Relaxed structures: Mg5PdZn2

In Mg5PdZn2, one Pd atom in 4 was replaced by Ni, Cu or Ag. All runs used one cell of 32 atoms, in which the atoms and the lattice relaxed.

Mg5PdZn2 (Fmmm), relaxed in PBEsol (our DFT code) (doubtful: the k-mesh, or the interpolation on it, may be too coarse):
{"group": "Fmmm", "cell": {"a": 9.735, "b": 9.809, "c": 12.383}, "sites": [["Mg", "8e", 0.25, 0.25, 0], ["Mg", "16m", 0, 0.17, 0.1533], ["Mg", "16n", 0.17, 0, 0.3463], ["Pd", "8f", 0.25, 0.25, 0.25], ["Zn", "8g", 0.126, 0, 0], ["Zn", "8h", 0, 0.1252, 0.5]]}

Mg5PdZn2 (Fmmm), relaxed in SOGGA (VASP) (doubtful: the k-mesh, or the interpolation on it, may be too coarse):
{"group": "Fmmm", "cell": {"a": 9.742, "b": 9.817, "c": 12.287}, "sites": [["Mg", "8e", 0.25, 0.25, 0], ["Mg", "16m", 0, 0.1688, 0.1537], ["Mg", "16n", 0.169, 0, 0.3459], ["Pd", "8f", 0.25, 0.25, 0.25], ["Zn", "8g", 0.1266, 0, 0], ["Zn", "8h", 0, 0.1257, 0.5]]}

Mg5PdZn2 (Fmmm), relaxed in HSE06 (our DFT code) (doubtful: the k-mesh, or the interpolation on it, may be too coarse):
{"group": "Fmmm", "cell": {"a": 9.837, "b": 9.923, "c": 12.516}, "sites": [["Mg", "8e", 0.25, 0.25, 0], ["Mg", "16m", 0, 0.1699, 0.1541], ["Mg", "16n", 0.1698, 0, 0.3454], ["Pd", "8f", 0.25, 0.25, 0.25], ["Zn", "8g", 0.1268, 0, 0], ["Zn", "8h", 0, 0.1257, 0.5]]}

Ni substituting for Pd in Mg5PdZn2 (Fmmm), 1 in 4, relaxed in PBEsol (our DFT code) (doubtful: the k-mesh, or the interpolation on it, may be too coarse):
{"group": "C222", "cell": {"a": 9.703, "b": 12.384, "c": 9.785}, "sites": [["Mg", "4g", 0, 0.2554, 0], ["Mg", "4h", 0, 0.2498, 0.5], ["Mg", "8l", 0.0778, 0.0965, 0.2451], ["Mg", "8l", 0.0821, 0.405, 0.2506], ["Mg", "8l", 0.2434, 0.0958, 0.9205], ["Mg", "8l", 0.2489, 0.0968, 0.58], ["Ni", "2a", 0, 0, 0], ["Pd", "2b", 0, 0.5, 0], ["Pd", "2c", 0, 0.5, 0.5], ["Pd", "2d", 0, 0, 0.5], ["Zn", "4k", 0.25, 0.25, 0.124], ["Zn", "4k", 0.25, 0.25, 0.3745], ["Zn", "8l", 0.1237, 0.2523, 0.7506]]}

Ni substituting for Pd in Mg5PdZn2 (Fmmm), 1 in 4, relaxed in SOGGA (VASP) (doubtful: the k-mesh, or the interpolation on it, may be too coarse):
{"group": "C222", "cell": {"a": 9.712, "b": 12.29, "c": 9.792}, "sites": [["Mg", "4g", 0, 0.2546, 0], ["Mg", "4h", 0, 0.2502, 0.5], ["Mg", "8l", 0.0787, 0.0963, 0.2457], ["Mg", "8l", 0.0832, 0.4054, 0.2504], ["Mg", "8l", 0.2439, 0.0956, 0.9193], ["Mg", "8l", 0.2487, 0.0964, 0.5812], ["Ni", "2a", 0, 0, 0], ["Pd", "2b", 0, 0.5, 0], ["Pd", "2c", 0, 0.5, 0.5], ["Pd", "2d", 0, 0, 0.5], ["Zn", "4k", 0.25, 0.25, 0.1235], ["Zn", "4k", 0.25, 0.25, 0.3751], ["Zn", "8l", 0.1233, 0.2525, 0.7506]]}

Ni substituting for Pd in Mg5PdZn2 (Fmmm), 1 in 4, relaxed in r2SCAN (our DFT code) (doubtful: the k-mesh, or the interpolation on it, may be too coarse):
{"group": "C222", "cell": {"a": 9.735, "b": 12.402, "c": 9.812}, "sites": [["Mg", "4g", 0, 0.2545, 0], ["Mg", "4h", 0, 0.2498, 0.5], ["Mg", "8l", 0.0779, 0.0968, 0.2452], ["Mg", "8l", 0.0819, 0.4045, 0.2505], ["Mg", "8l", 0.2437, 0.0961, 0.9203], ["Mg", "8l", 0.2489, 0.0972, 0.5802], ["Ni", "2a", 0, 0, 0], ["Pd", "2b", 0, 0.5, 0], ["Pd", "2c", 0, 0.5, 0.5], ["Pd", "2d", 0, 0, 0.5], ["Zn", "4k", 0.25, 0.25, 0.124], ["Zn", "4k", 0.25, 0.25, 0.3744], ["Zn", "8l", 0.1239, 0.2522, 0.7506]]}

Ni substituting for Pd in Mg5PdZn2 (Fmmm), 1 in 4, relaxed in HSE06 (our DFT code) (doubtful: the k-mesh, or the interpolation on it, may be too coarse):
{"group": "C222", "cell": {"a": 9.803, "b": 12.521, "c": 9.895}, "sites": [["Mg", "4g", 0, 0.2577, 0], ["Mg", "4h", 0, 0.2502, 0.5], ["Mg", "8l", 0.0771, 0.096, 0.2444], ["Mg", "8l", 0.0833, 0.4064, 0.2508], ["Mg", "8l", 0.2416, 0.0951, 0.9206], ["Mg", "8l", 0.2481, 0.096, 0.5801], ["Ni", "2a", 0, 0, 0], ["Pd", "2b", 0, 0.5, 0], ["Pd", "2c", 0, 0.5, 0.5], ["Pd", "2d", 0, 0, 0.5], ["Zn", "4k", 0.25, 0.25, 0.1236], ["Zn", "4k", 0.25, 0.25, 0.375], ["Zn", "8l", 0.1229, 0.2535, 0.7506]]}

Cu substituting for Pd in Mg5PdZn2 (Fmmm), 1 in 4, relaxed in PBEsol (our DFT code) (doubtful: the k-mesh, or the interpolation on it, may be too coarse):
{"group": "C222", "cell": {"a": 9.679, "b": 12.514, "c": 9.785}, "sites": [["Cu", "2a", 0, 0, 0], ["Mg", "4g", 0, 0.2572, 0], ["Mg", "4h", 0, 0.2521, 0.5], ["Mg", "8l", 0.0793, 0.0969, 0.251], ["Mg", "8l", 0.0814, 0.4049, 0.251], ["Mg", "8l", 0.2488, 0.097, 0.9205], ["Mg", "8l", 0.2493, 0.0967, 0.58], ["Pd", "2b", 0, 0.5, 0], ["Pd", "2c", 0, 0.5, 0.5], ["Pd", "2d", 0, 0, 0.5], ["Zn", "4k", 0.25, 0.25, 0.1256], ["Zn", "4k", 0.25, 0.25, 0.3754], ["Zn", "8l", 0.1236, 0.2507, 0.7506]]}

Cu substituting for Pd in Mg5PdZn2 (Fmmm), 1 in 4, relaxed in SOGGA (VASP) (doubtful: the k-mesh, or the interpolation on it, may be too coarse):
{"group": "C222", "cell": {"a": 9.696, "b": 12.403, "c": 9.797}, "sites": [["Cu", "2a", 0, 0, 0], ["Mg", "4g", 0, 0.256, 0], ["Mg", "4h", 0, 0.2519, 0.5], ["Mg", "8l", 0.0806, 0.0965, 0.2513], ["Mg", "8l", 0.0823, 0.4051, 0.2509], ["Mg", "8l", 0.2493, 0.0967, 0.9193], ["Mg", "8l", 0.2494, 0.0964, 0.5811], ["Pd", "2b", 0, 0.5, 0], ["Pd", "2c", 0, 0.5, 0.5], ["Pd", "2d", 0, 0, 0.5], ["Zn", "4k", 0.25, 0.25, 0.1252], ["Zn", "4k", 0.25, 0.25, 0.3759], ["Zn", "8l", 0.1232, 0.2506, 0.7504]]}

Cu substituting for Pd in Mg5PdZn2 (Fmmm), 1 in 4, relaxed in r2SCAN (our DFT code) (doubtful: the k-mesh, or the interpolation on it, may be too coarse):
{"group": "C222", "cell": {"a": 9.713, "b": 12.529, "c": 9.814}, "sites": [["Cu", "2a", 0, 0, 0], ["Mg", "4g", 0, 0.256, 0], ["Mg", "4h", 0, 0.2518, 0.5], ["Mg", "8l", 0.0794, 0.0972, 0.2509], ["Mg", "8l", 0.0812, 0.4043, 0.2509], ["Mg", "8l", 0.249, 0.0973, 0.9205], ["Mg", "8l", 0.2494, 0.0971, 0.58], ["Pd", "2b", 0, 0.5, 0], ["Pd", "2c", 0, 0.5, 0.5], ["Pd", "2d", 0, 0, 0.5], ["Zn", "4k", 0.25, 0.25, 0.1257], ["Zn", "4k", 0.25, 0.25, 0.3751], ["Zn", "8l", 0.1238, 0.2506, 0.7505]]}

Cu substituting for Pd in Mg5PdZn2 (Fmmm), 1 in 4, relaxed in HSE06 (our DFT code) (doubtful: the k-mesh, or the interpolation on it, may be too coarse):
{"group": "C222", "cell": {"a": 9.777, "b": 12.681, "c": 9.904}, "sites": [["Cu", "2a", 0, 0, 0], ["Mg", "4g", 0, 0.2578, 0], ["Mg", "4h", 0, 0.2529, 0.5], ["Mg", "8l", 0.0798, 0.096, 0.2528], ["Mg", "8l", 0.0812, 0.4056, 0.2511], ["Mg", "8l", 0.2494, 0.096, 0.5799], ["Mg", "8l", 0.2496, 0.4036, 0.9204], ["Pd", "2b", 0, 0.5, 0], ["Pd", "2c", 0, 0.5, 0.5], ["Pd", "2d", 0, 0, 0.5], ["Zn", "4k", 0.25, 0.25, 0.1253], ["Zn", "4k", 0.25, 0.25, 0.3759], ["Zn", "8l", 0.1228, 0.2502, 0.7507]]}

Ag substituting for Pd in Mg5PdZn2 (Fmmm), 1 in 4, relaxed in PBEsol (our DFT code) (doubtful: the k-mesh, or the interpolation on it, may be too coarse):
{"group": "C222", "cell": {"a": 9.739, "b": 12.488, "c": 9.837}, "sites": [["Ag", "2a", 0, 0, 0], ["Mg", "4g", 0, 0.2527, 0], ["Mg", "4h", 0, 0.2526, 0.5], ["Mg", "8l", 0.0793, 0.4036, 0.2507], ["Mg", "8l", 0.0821, 0.0968, 0.2575], ["Mg", "8l", 0.2432, 0.4019, 0.9193], ["Mg", "8l", 0.2494, 0.4032, 0.5797], ["Pd", "2b", 0, 0.5, 0], ["Pd", "2c", 0, 0.5, 0.5], ["Pd", "2d", 0, 0, 0.5], ["Zn", "4k", 0.25, 0.25, 0.1263], ["Zn", "4k", 0.25, 0.25, 0.3759], ["Zn", "8l", 0.1238, 0.2479, 0.7499]]}

Ag substituting for Pd in Mg5PdZn2 (Fmmm), 1 in 4, relaxed in SOGGA (VASP) (doubtful: the k-mesh, or the interpolation on it, may be too coarse):
{"group": "C222", "cell": {"a": 9.765, "b": 12.357, "c": 9.845}, "sites": [["Ag", "2a", 0, 0, 0], ["Mg", "4g", 0, 0.2526, 0], ["Mg", "4h", 0, 0.2515, 0.5], ["Mg", "8l", 0.0799, 0.4035, 0.2508], ["Mg", "8l", 0.0837, 0.0962, 0.2571], ["Mg", "8l", 0.2431, 0.4023, 0.918], ["Mg", "8l", 0.2489, 0.4035, 0.5808], ["Pd", "2b", 0, 0.5, 0], ["Pd", "2c", 0, 0.5, 0.5], ["Pd", "2d", 0, 0, 0.5], ["Zn", "4k", 0.25, 0.25, 0.1257], ["Zn", "4k", 0.25, 0.25, 0.3765], ["Zn", "8l", 0.1235, 0.2473, 0.7498]]}

Ag substituting for Pd in Mg5PdZn2 (Fmmm), 1 in 4, relaxed in r2SCAN (our DFT code) (doubtful: the k-mesh, or the interpolation on it, may be too coarse):
{"group": "C222", "cell": {"a": 9.79, "b": 12.475, "c": 9.87}, "sites": [["Ag", "2a", 0, 0, 0], ["Mg", "4g", 0, 0.2522, 0], ["Mg", "4h", 0, 0.2519, 0.5], ["Mg", "8l", 0.0791, 0.4029, 0.2508], ["Mg", "8l", 0.0825, 0.0971, 0.2577], ["Mg", "8l", 0.2427, 0.4015, 0.9191], ["Mg", "8l", 0.2491, 0.4028, 0.5797], ["Pd", "2b", 0, 0.5, 0], ["Pd", "2c", 0, 0.5, 0.5], ["Pd", "2d", 0, 0, 0.5], ["Zn", "4k", 0.25, 0.25, 0.1263], ["Zn", "4k", 0.25, 0.25, 0.3758], ["Zn", "8l", 0.1241, 0.2475, 0.7499]]}

Ag substituting for Pd in Mg5PdZn2 (Fmmm), 1 in 4, relaxed in HSE06 (our DFT code) (doubtful: the k-mesh, or the interpolation on it, may be too coarse):
{"group": "C222", "cell": {"a": 9.86, "b": 12.588, "c": 9.974}, "sites": [["Ag", "2a", 0, 0, 0], ["Mg", "4g", 0, 0.2526, 0], ["Mg", "4h", 0, 0.2525, 0.5], ["Mg", "8l", 0.0789, 0.4041, 0.2509], ["Mg", "8l", 0.0833, 0.0955, 0.2593], ["Mg", "8l", 0.2411, 0.4026, 0.919], ["Mg", "8l", 0.2488, 0.4038, 0.5795], ["Pd", "2b", 0, 0.5, 0], ["Pd", "2c", 0, 0.5, 0.5], ["Pd", "2d", 0, 0, 0.5], ["Zn", "4k", 0.25, 0.25, 0.1259], ["Zn", "4k", 0.25, 0.25, 0.3764], ["Zn", "8l", 0.123, 0.2467, 0.75]]}
